Relaxed structures: SnSi5

In SnSi5, one Sn atom in 4 was replaced by In, Er or Bi. All runs used one cell of 24 atoms, in which the atoms and the lattice relaxed.

In substituting for Sn in SnSi5 (P3m1), 1 in 4, relaxed in PBEsol (VASP):
{"group": "P3m1", "cell": {"a": 7.889, "c": 9.841}, "sites": [["In", "1a", 0, 0, 0.5966], ["Si", "1a", 0, 0, 0.8546], ["Si", "1b", "1/3", "2/3", 0.1633], ["Si", "1b", "1/3", "2/3", 0.9242], ["Si", "1c", "2/3", "1/3", 0.2449], ["Si", "1c", "2/3", "1/3", 0.4822], ["Si", "3d", 0.1634, 0.3268, 0.477], ["Si", "3d", 0.167, 0.334, 0.2403], ["Si", "3d", 0.3337, 0.1668, 0.9267], ["Si", "3d", 0.3353, 0.1676, 0.166], ["Si", "3d", 0.5001, 0.0001, 0.8493], ["Sn", "3d", 0.0038, 0.5019, 0.5854]]}

Bi substituting for Sn in SnSi5 (P3m1), 1 in 4, relaxed in PBEsol (VASP):
{"group": "P3m1", "cell": {"a": 7.967, "c": 9.725}, "sites": [["Bi", "1a", 0, 0, 0.5852], ["Si", "1a", 0, 0, 0.8652], ["Si", "1b", "1/3", "2/3", 0.1665], ["Si", "1b", "1/3", "2/3", 0.9245], ["Si", "1c", "2/3", "1/3", 0.2385], ["Si", "1c", "2/3", "1/3", 0.479], ["Si", "3d", 0.0008, 0.5004, 0.854], ["Si", "3d", 0.1666, 0.3331, 0.2361], ["Si", "3d", 0.1733, 0.3466, 0.4764], ["Si", "3d", 0.334, 0.167, 0.1671], ["Si", "3d", 0.3362, 0.1681, 0.9253], ["Sn", "3d", 0.5019, 0.0038, 0.588]]}
